Relaxed structures: UPdAu4

In UPdAu4, a fraction x of the Pd atoms was replaced by Pt. Every composition used one cell of 24 atoms with 4 of these sites, and the atoms and the lattice relaxed.

UPtAu4 (F-43m), spin-polarized, relaxed in PBEsol (VASP):
{"group": "F-43m", "cell": {"a": 7.623}, "sites": [["Au", "16e", 0.1247, 0.1247, 0.6247], ["Pt", "4c", 0.25, 0.25, 0.25], ["U", "4a", 0, 0, 0]]}
